Relaxed structures: TiO2

One point defect at a time was put into TiO2: O vacancy; O interstitial; H interstitial. The perfect cell has 24 atoms. Its lattice was held, and the atoms relaxed.

A neutral O interstitial in TiO2 (P42/mnm), 24-atom cell, relaxed in r2SCAN (VASP):
25
Lattice="0 0 -6.508 -6.508 0 0 3.254 5.9218 3.254" pbc="T T T"
O -3.19 2.971 -4.564
O -5.138 1.379 -3.499
O -1.228 4.466 -3.391
Ti -3.189 1.523 -3.338
O -1.197 1.49 -3.286
Ti 0.07 2.936 -3.323
Ti -3.177 4.45 -3.331
O 1.32 4.414 -3.309
Ti 0.058 5.902 -3.159
O -3.246 5.899 -2.055
O -3.226 0.103 -1.96
O -3.183 2.958 -2.017
O 0.801 2.539 -1.502
O -0.458 3.219 -1.292
O 0.128 5.873 -1.236
Ti -0.028 1.447 -0.066
Ti -3.309 2.933 -0.064
Ti -3.175 5.906 -0.082
O -1.949 1.466 0.012
O 2.002 4.426 -0.005
O -1.966 4.457 0.047
O -4.44 1.408 0.145
Ti 0.018 4.556 0.202
O 0.075 2.938 1.224
O -3.243 5.92 1.93

A neutral O interstitial in TiO2 (P42/mnm), 24-atom cell, relaxed in PBEsol (Quantum ESPRESSO):
25
Lattice="0 0 -6.4969 -6.4969 0 0 3.2485 5.8809 3.2485" pbc="T T T"
O -3.193 2.952 -4.562
O -5.134 1.362 -3.5
O -1.217 4.429 -3.389
Ti -3.167 1.518 -3.342
O -1.196 1.482 -3.279
Ti 0.107 2.912 -3.312
Ti -3.115 4.423 -3.342
O 1.321 4.38 -3.306
Ti 0.105 5.866 -3.13
O -3.256 5.858 -2.059
O -3.171 2.942 -2.016
O -3.23 0.124 -1.944
O 0.844 2.53 -1.488
O -6.484 0.003 -1.33
O -0.426 3.18 -1.29
O 0.128 5.821 -1.218
Ti -0.037 1.441 -0.091
Ti -3.385 2.91 -0.084
Ti -3.187 5.867 -0.111
O -1.957 1.467 0.012
O -1.971 4.416 0.041
O 1.983 4.407 0.006
O -4.443 1.374 0.162
Ti -0.049 4.532 0.245
O 0.078 2.91 1.223
